Relaxed structures: ZnAl2GeN4

In ZnAl2GeN4, every Zn atom was replaced by Mg or Cd. Each began in the structure of ZnAl2GeN4, and the atoms and the lattice relaxed within its symmetry.

ZnAl2GeN4 (I-42m), relaxed in r2SCAN (VASP):
{"group": "I-42m", "cell": {"a": 4.462, "c": 8.729}, "sites": [["Al", "4d", 0, 0.5, 0.25], ["Ge", "2b", 0, 0, 0.5], ["N", "8i", 0.2334, 0.2334, 0.631], ["Zn", "2a", 0, 0, 0]]}

ZnAl2GeN4 (I-42m), relaxed in N12 (VASP):
{"group": "I-42m", "cell": {"a": 4.432, "c": 8.657}, "sites": [["Al", "4d", 0, 0.5, 0.25], ["Ge", "2b", 0, 0, 0.5], ["N", "8i", 0.2327, 0.2327, 0.6314], ["Zn", "2a", 0, 0, 0]]}

ZnAl2GeN4 (I-42m), relaxed in WC (SIESTA):
{"group": "I-42m", "cell": {"a": 4.485, "c": 8.744}, "sites": [["Al", "4d", 0, 0.5, 0.25], ["Ge", "2b", 0, 0, 0.5], ["N", "8i", 0.2352, 0.2352, 0.6308], ["Zn", "2a", 0, 0, 0]]}

MgAl2GeN4 (I-42m), relaxed in N12 (VASP):
{"group": "I-42m", "cell": {"a": 4.459, "c": 8.642}, "sites": [["Al", "4d", 0, 0.5, 0.25], ["Ge", "2b", 0, 0, 0.5], ["Mg", "2a", 0, 0, 0], ["N", "8i", 0.2325, 0.2325, 0.6315]]}

MgAl2GeN4 (I-42m), relaxed in WC (SIESTA):
{"group": "I-42m", "cell": {"a": 4.538, "c": 8.735}, "sites": [["Al", "4d", 0, 0.5, 0.25], ["Ge", "2b", 0, 0, 0.5], ["Mg", "2a", 0, 0, 0], ["N", "8i", 0.2326, 0.2326, 0.6319]]}

CdAl2GeN4 (I-42m), relaxed in PBEsol (Quantum ESPRESSO):
{"group": "I-42m", "cell": {"a": 4.617, "c": 8.768}, "sites": [["Al", "4d", 0, 0.5, 0.25], ["Cd", "2a", 0, 0, 0], ["Ge", "2b", 0, 0, 0.5], ["N", "8i", 0.2185, 0.2185, 0.6376]]}

CdAl2GeN4 (I-42m), relaxed in N12 (VASP):
{"group": "I-42m", "cell": {"a": 4.587, "c": 8.681}, "sites": [["Al", "4d", 0, 0.5, 0.25], ["Cd", "2a", 0, 0, 0], ["Ge", "2b", 0, 0, 0.5], ["N", "8i", 0.217, 0.217, 0.6387]]}

CdAl2GeN4 (I-42m), relaxed in WC (SIESTA):
{"group": "I-42m", "cell": {"a": 4.643, "c": 8.766}, "sites": [["Al", "4d", 0, 0.5, 0.25], ["Cd", "2a", 0, 0, 0], ["Ge", "2b", 0, 0, 0.5], ["N", "8i", 0.2195, 0.2195, 0.6383]]}

CdAl2GeN4 (I-42m), held on the lattice of ZnAl2GeN4, relaxed in r2SCAN (VASP):
{"group": "I-42m", "cell": {"a": 4.462, "c": 8.728}, "sites": [["Al", "4d", 0, 0.5, 0.25], ["Cd", "2a", 0, 0, 0], ["Ge", "2b", 0, 0, 0.5], ["N", "8i", 0.2181, 0.2181, 0.6384]]}

CdAl2GeN4 (I-42m), held on the lattice of ZnAl2GeN4, relaxed in PBEsol (Quantum ESPRESSO):
{"group": "I-42m", "cell": {"a": 4.464, "c": 8.735}, "sites": [["Al", "4d", 0, 0.5, 0.25], ["Cd", "2a", 0, 0, 0], ["Ge", "2b", 0, 0, 0.5], ["N", "8i", 0.2192, 0.2192, 0.6376]]}

CdAl2GeN4 (I-42m), held on the lattice of ZnAl2GeN4, relaxed in N12 (VASP):
{"group": "I-42m", "cell": {"a": 4.432, "c": 8.657}, "sites": [["Al", "4d", 0, 0.5, 0.25], ["Cd", "2a", 0, 0, 0], ["Ge", "2b", 0, 0, 0.5], ["N", "8i", 0.2178, 0.2178, 0.6386]]}

CdAl2GeN4 (I-42m), held on the lattice of ZnAl2GeN4, relaxed in WC (SIESTA):
{"group": "I-42m", "cell": {"a": 4.485, "c": 8.745}, "sites": [["Al", "4d", 0, 0.5, 0.25], ["Cd", "2a", 0, 0, 0], ["Ge", "2b", 0, 0, 0.5], ["N", "8i", 0.2201, 0.2201, 0.6381]]}
